Relaxed structures: Ge7Si5

One point defect at a time was put into Ge7Si5: Si-on-Ge antisite (site 3 of 7); Si-on-Ge antisite (site 5 of 7). The perfect cell has 24 atoms. Its lattice was held, and the atoms relaxed.

Ge7Si5 (Pm), relaxed in HSE06:
{"group": "Pm", "cell": {"a": 6.821, "b": 3.944, "c": 9.652, "beta": 90.01}, "sites": [["Ge", "1a", 0.3307, 0, 0.3332], ["Ge", "1a", 0.6664, 0, 0.6673], ["Ge", "1a", 0.9956, 0, 0.0032], ["Ge", "1b", 0.1669, 0.5, 0.6635], ["Ge", "1b", 0.17, 0.5, 0.9178], ["Ge", "1b", 0.501, 0.5, 0.2458], ["Ge", "1b", 0.8364, 0.5, 0.3357], ["Si", "1a", 0.3338, 0, 0.5821], ["Si", "1a", 0.6633, 0, 0.9176], ["Si", "1a", 0.9991, 0, 0.2521], ["Si", "1b", 0.5042, 0.5, 0.997], ["Si", "1b", 0.8326, 0.5, 0.5845]]}

A neutral Si-on-Ge antisite (site 3 of 7) in Ge7Si5 (Pm), 24-atom cell, relaxed in HSE06:
24
Lattice="6.821 3.9443 -0.0005 -6.821 3.9443 0.0005 -0.0007 3.9443 9.6517" pbc="T T T"
Si 3.387 1.972 0.027
Si 3.382 5.916 0.029
Ge -1.159 1.972 0.793
Si -4.524 3.946 0.794
Si 2.297 3.943 0.793
Ge -1.161 5.916 0.832
Ge -4.546 3.945 3.211
Ge 2.275 3.944 3.21
Si -1.139 5.916 3.247
Ge 5.683 5.916 3.246
Si -2.263 3.968 4.021
Si -5.679 5.916 4.009
Si 1.114 5.916 4.003
Si -2.263 7.865 4.021
Ge -2.253 3.949 6.428
Ge 1.11 5.916 6.414
Ge -2.253 7.884 6.428
Ge 1.115 9.861 6.411
Si 0.003 3.941 7.224
Si 0.003 7.892 7.224
Ge -3.418 5.916 7.28
Ge 3.407 5.916 7.268
Ge -6.795 7.883 9.629
Ge 0.026 7.894 9.629

A neutral Si-on-Ge antisite (site 3 of 7) in Ge7Si5 (Pm), 24-atom cell, relaxed in PBEsol:
24
Lattice="6.8087 3.9346 0.0031 -6.8087 3.9346 -0.0031 0.0044 3.9346 9.6347" pbc="T T T"
Si 3.381 1.967 0.028
Si 3.376 5.902 0.032
Ge -1.156 1.967 0.791
Si -4.516 3.936 0.79
Si 2.292 3.933 0.794
Ge -1.159 5.902 0.83
Ge -4.535 3.935 3.202
Ge 2.273 3.934 3.205
Si -1.134 5.902 3.241
Ge 5.675 5.902 3.244
Si -2.258 3.958 4.012
Si -5.667 5.902 3.999
Si 1.114 5.902 3.997
Si -2.258 7.846 4.012
Ge -2.245 3.94 6.415
Ge 1.111 5.902 6.403
Ge -2.245 7.864 6.415
Ge 1.116 9.836 6.399
Si 0.007 3.931 7.211
Si 0.007 7.873 7.211
Ge -3.409 5.902 7.266
Ge 3.404 5.902 7.258
Ge -6.777 7.863 9.608
Ge 0.032 7.875 9.611

A neutral Si-on-Ge antisite (site 3 of 7) in Ge7Si5 (Pm), 24-atom cell, relaxed in r2SCAN:
24
Lattice="6.8111 3.9359 0.001 -6.8111 3.9359 -0.001 0.0014 3.9359 9.6394" pbc="T T T"
Si 3.383 1.968 0.026
Si 3.378 5.904 0.028
Ge -1.156 1.968 0.792
Si -4.519 3.937 0.793
Si 2.292 3.935 0.794
Ge -1.159 5.904 0.829
Ge -4.539 3.936 3.206
Ge 2.272 3.936 3.207
Si -1.136 5.904 3.241
Ge 5.676 5.904 3.243
Si -2.26 3.958 4.015
Si -5.67 5.904 4.004
Si 1.114 5.904 3.999
Si -2.26 7.849 4.015
Ge -2.248 3.941 6.418
Ge 1.11 5.904 6.407
Ge -2.248 7.867 6.418
Ge 1.115 9.84 6.403
Si 0.004 3.933 7.216
Si 0.004 7.875 7.216
Ge -3.411 5.904 7.268
Ge 3.404 5.904 7.259
Ge -6.783 7.867 9.615
Ge 0.028 7.877 9.616

A neutral Si-on-Ge antisite (site 5 of 7) in Ge7Si5 (Pm), 24-atom cell, relaxed in HSE06:
24
Lattice="6.821 3.9443 -0.0005 -6.821 3.9443 0.0005 -0.0007 3.9443 9.6517" pbc="T T T"
Si 3.381 1.972 0.027
Ge -1.165 1.972 0.796
Si -4.522 3.94 0.787
Si 2.3 3.948 0.786
Ge -1.16 5.916 0.792
Ge -4.544 3.942 3.205
Ge 2.277 3.947 3.205
Ge -1.139 5.916 3.247
Ge 5.679 5.916 3.259
Si -2.28 3.949 4.042
Si -5.674 5.916 4.011
Si 1.142 5.916 4.01
Si -2.28 7.884 4.042
Ge -2.27 3.97 6.45
Ge -5.676 5.916 6.423
Ge 1.115 5.916 6.412
Ge -2.27 7.863 6.45
Si 0.005 3.945 7.219
Si 0.005 7.888 7.219
Si -3.417 5.916 7.277
Ge 3.403 5.916 7.278
Ge -6.792 7.891 9.623
Ge 0.029 7.887 9.622
Si 3.382 9.861 9.642

A neutral Si-on-Ge antisite (site 5 of 7) in Ge7Si5 (Pm), 24-atom cell, relaxed in PBEsol:
24
Lattice="6.8087 3.9346 0.0031 -6.8087 3.9346 -0.0031 0.0044 3.9346 9.6347" pbc="T T T"
Si 3.375 1.967 0.03
Ge -1.163 1.967 0.795
Si -4.513 3.93 0.783
Si 2.295 3.939 0.786
Ge -1.157 5.902 0.79
Ge -4.533 3.932 3.197
Ge 2.275 3.937 3.2
Ge -1.134 5.902 3.242
Ge 5.671 5.902 3.258
Si -2.275 3.939 4.034
Si -5.661 5.902 4
Si 1.142 5.902 4.003
Si -2.275 7.864 4.034
Ge -2.262 3.96 6.437
Ge -5.662 5.902 6.408
Ge 1.117 5.902 6.401
Ge -2.262 7.843 6.437
Si 0.008 3.935 7.205
Si 0.008 7.869 7.205
Si -3.408 5.902 7.263
Ge 3.4 5.902 7.268
Ge -6.774 7.872 9.601
Ge 0.035 7.867 9.604
Si 3.381 9.836 9.628

A neutral Si-on-Ge antisite (site 5 of 7) in Ge7Si5 (Pm), 24-atom cell, relaxed in r2SCAN:
24
Lattice="6.8111 3.9359 0.001 -6.8111 3.9359 -0.001 0.0014 3.9359 9.6394" pbc="T T T"
Si 3.378 1.968 0.026
Ge -1.163 1.968 0.795
Si -4.516 3.932 0.786
Si 2.295 3.94 0.787
Ge -1.157 5.904 0.792
Ge -4.537 3.933 3.201
Ge 2.274 3.938 3.202
Ge -1.136 5.904 3.243
Ge 5.672 5.904 3.255
Si -2.276 3.94 4.035
Si -5.666 5.904 4.006
Si 1.141 5.904 4.006
Si -2.276 7.867 4.035
Ge -2.265 3.961 6.439
Ge -5.667 5.904 6.414
Ge 1.115 5.904 6.405
Ge -2.265 7.847 6.439
Si 0.006 3.936 7.211
Si 0.006 7.871 7.211
Si -3.411 5.904 7.265
Ge 3.4 5.904 7.268
Ge -6.781 7.874 9.609
Ge 0.031 7.87 9.61
Si 3.38 9.84 9.631
